Relaxed structures: SnGe3Se4

Biaxial strain was applied to SnGe3Se4 in the (001) plane. Positive strain is tensile. Indices refer to the conventional cell of the ordered crystal (C2/m). On the cubic axes of the simpler crystal in which Ge and Sn aren't told apart, (001) is of the type {311}. The atoms and the rest of the lattice relaxed, so that the only stress is the imposed one.

SnGe3Se4 (C2/m), unstable to distortion according to a learned potential, relaxed in WC (SIESTA):
{"group": "C2/m", "cell": {"a": 13.395, "b": 4.039, "c": 7.036, "beta": 100.28}, "sites": [["Ge", "2d", 0, 0.5, 0.5], ["Ge", "4i", 0.2496, 0.5, 0.2551], ["Se", "4i", 0.1264, 0, 0.3878], ["Se", "4i", 0.1327, 0.5, 0.8651], ["Sn", "2a", 0, 0, 0]]}

SnGe3Se4 (C2/m), -1% biaxial strain in the (001) plane, relaxed in r2SCAN (VASP):
{"group": "C2/m", "cell": {"a": 13.265, "b": 3.995, "c": 7.132, "beta": 100.82}, "sites": [["Ge", "2d", 0, 0.5, 0.5], ["Ge", "4i", 0.2442, 0, 0.7373], ["Se", "4i", 0.1264, 0, 0.3883], ["Se", "4i", 0.1306, 0.5, 0.8614], ["Sn", "2a", 0, 0, 0]]}

SnGe3Se4 (C2/m), -1% biaxial strain in the (001) plane, relaxed in PBEsol (GPAW):
{"group": "C2/m", "cell": {"a": 13.115, "b": 3.951, "c": 7.012, "beta": 100.7}, "sites": [["Ge", "2d", 0, 0.5, 0.5], ["Ge", "4i", 0.2498, 0, 0.7436], ["Se", "4i", 0.1263, 0, 0.3874], ["Se", "4i", 0.1324, 0.5, 0.8645], ["Sn", "2a", 0, 0, 0]]}

SnGe3Se4 (C2/m), -1% biaxial strain in the (001) plane, relaxed in WC (SIESTA):
{"group": "C2/m", "cell": {"a": 13.262, "b": 3.999, "c": 7.096, "beta": 100.74}, "sites": [["Ge", "2d", 0, 0.5, 0.5], ["Ge", "4i", 0.2495, 0.5, 0.2555], ["Se", "4i", 0.1264, 0, 0.3884], ["Se", "4i", 0.1326, 0.5, 0.8641], ["Sn", "2a", 0, 0, 0]]}

SnGe3Se4 (C2/m), -0.5% biaxial strain in the (001) plane, relaxed in r2SCAN (VASP):
{"group": "C2/m", "cell": {"a": 13.332, "b": 4.015, "c": 7.107, "beta": 100.64}, "sites": [["Ge", "2d", 0, 0.5, 0.5], ["Ge", "4i", 0.2438, 0, 0.7374], ["Se", "4i", 0.1264, 0, 0.3881], ["Se", "4i", 0.1306, 0.5, 0.8618], ["Sn", "2a", 0, 0, 0]]}

SnGe3Se4 (C2/m), -0.5% biaxial strain in the (001) plane, relaxed in PBEsol (GPAW):
{"group": "C2/m", "cell": {"a": 13.181, "b": 3.971, "c": 6.984, "beta": 100.48}, "sites": [["Ge", "2d", 0, 0.5, 0.5], ["Ge", "4i", 0.2497, 0, 0.7439], ["Se", "4i", 0.1263, 0, 0.3872], ["Se", "4i", 0.1324, 0.5, 0.865], ["Sn", "2a", 0, 0, 0]]}

SnGe3Se4 (C2/m), -0.5% biaxial strain in the (001) plane, relaxed in WC (SIESTA):
{"group": "C2/m", "cell": {"a": 13.328, "b": 4.019, "c": 7.066, "beta": 100.49}, "sites": [["Ge", "2d", 0, 0.5, 0.5], ["Ge", "4i", 0.2497, 0.5, 0.2555], ["Se", "4i", 0.1264, 0, 0.3881], ["Se", "4i", 0.1326, 0.5, 0.8645], ["Sn", "2a", 0, 0, 0]]}

SnGe3Se4 (C2/m), +0.5% biaxial strain in the (001) plane, relaxed in r2SCAN (VASP):
{"group": "C2/m", "cell": {"a": 13.466, "b": 4.055, "c": 7.06, "beta": 100.21}, "sites": [["Ge", "2d", 0, 0.5, 0.5], ["Ge", "4i", 0.2426, 0, 0.7368], ["Se", "4i", 0.1265, 0, 0.3878], ["Se", "4i", 0.1303, 0.5, 0.862], ["Sn", "2a", 0, 0, 0]]}

SnGe3Se4 (C2/m), +0.5% biaxial strain in the (001) plane, relaxed in PBEsol (GPAW):
{"group": "C2/m", "cell": {"a": 13.314, "b": 4.011, "c": 6.93, "beta": 100.07}, "sites": [["Ge", "2d", 0, 0.5, 0.5], ["Ge", "4i", 0.2496, 0, 0.7444], ["Se", "4i", 0.1264, 0, 0.3868], ["Se", "4i", 0.1324, 0.5, 0.8656], ["Sn", "2a", 0, 0, 0]]}

SnGe3Se4 (C2/m), +0.5% biaxial strain in the (001) plane, relaxed in WC (SIESTA):
{"group": "C2/m", "cell": {"a": 13.462, "b": 4.06, "c": 7.006, "beta": 100.03}, "sites": [["Ge", "2d", 0, 0.5, 0.5], ["Ge", "4i", 0.2495, 0.5, 0.2548], ["Se", "4i", 0.1265, 0, 0.3876], ["Se", "4i", 0.1327, 0.5, 0.8654], ["Sn", "2a", 0, 0, 0]]}

SnGe3Se4 (C2/m), +1% biaxial strain in the (001) plane, relaxed in r2SCAN (VASP):
{"group": "C2/m", "cell": {"a": 13.533, "b": 4.075, "c": 7.032, "beta": 99.97}, "sites": [["Ge", "2d", 0, 0.5, 0.5], ["Ge", "4i", 0.242, 0, 0.7367], ["Se", "4i", 0.1265, 0, 0.3876], ["Se", "4i", 0.1302, 0.5, 0.8623], ["Sn", "2a", 0, 0, 0]]}

SnGe3Se4 (C2/m), +1% biaxial strain in the (001) plane, relaxed in PBEsol (GPAW):
{"group": "C2/m", "cell": {"a": 13.38, "b": 4.031, "c": 6.904, "beta": 99.88}, "sites": [["Ge", "2d", 0, 0.5, 0.5], ["Ge", "4i", 0.2495, 0, 0.7447], ["Se", "4i", 0.1264, 0, 0.3867], ["Se", "4i", 0.1324, 0.5, 0.8659], ["Sn", "2a", 0, 0, 0]]}

SnGe3Se4 (C2/m), +1% biaxial strain in the (001) plane, relaxed in WC (SIESTA):
{"group": "C2/m", "cell": {"a": 13.529, "b": 4.08, "c": 6.973, "beta": 99.79}, "sites": [["Ge", "2d", 0, 0.5, 0.5], ["Ge", "4i", 0.2495, 0.5, 0.2543], ["Se", "4i", 0.1266, 0, 0.3874], ["Se", "4i", 0.1327, 0.5, 0.8657], ["Sn", "2a", 0, 0, 0]]}

SnGe3Se4 (C2/m), +1% biaxial strain in the (001) plane, other dimensions held, relaxed in r2SCAN (VASP):
{"group": "C2/m", "cell": {"a": 13.533, "b": 4.075, "c": 7.087, "beta": 100.54}, "sites": [["Ge", "2d", 0, 0.5, 0.5], ["Ge", "4i", 0.2412, 0, 0.736], ["Se", "4i", 0.1263, 0, 0.3881], ["Se", "4i", 0.13, 0.5, 0.8614], ["Sn", "2a", 0, 0, 0]]}

SnGe3Se4 (C2/m), +1% biaxial strain in the (001) plane, other dimensions held, relaxed in PBEsol (GPAW):
{"group": "C2/m", "cell": {"a": 13.38, "b": 4.031, "c": 6.959, "beta": 100.37}, "sites": [["Ge", "2d", 0, 0.5, 0.5], ["Ge", "4i", 0.2489, 0, 0.7441], ["Se", "4i", 0.1264, 0, 0.3869], ["Se", "4i", 0.1323, 0.5, 0.8654], ["Sn", "2a", 0, 0, 0]]}

SnGe3Se4 (C2/m), +1% biaxial strain in the (001) plane, other dimensions held, relaxed in WC (SIESTA):
{"group": "C2/m", "cell": {"a": 13.529, "b": 4.08, "c": 7.037, "beta": 100.37}, "sites": [["Ge", "2d", 0, 0.5, 0.5], ["Ge", "4i", 0.2498, 0, 0.7449], ["Se", "4i", 0.1265, 0, 0.3874], ["Se", "4i", 0.1325, 0.5, 0.8652], ["Sn", "2a", 0, 0, 0]]}
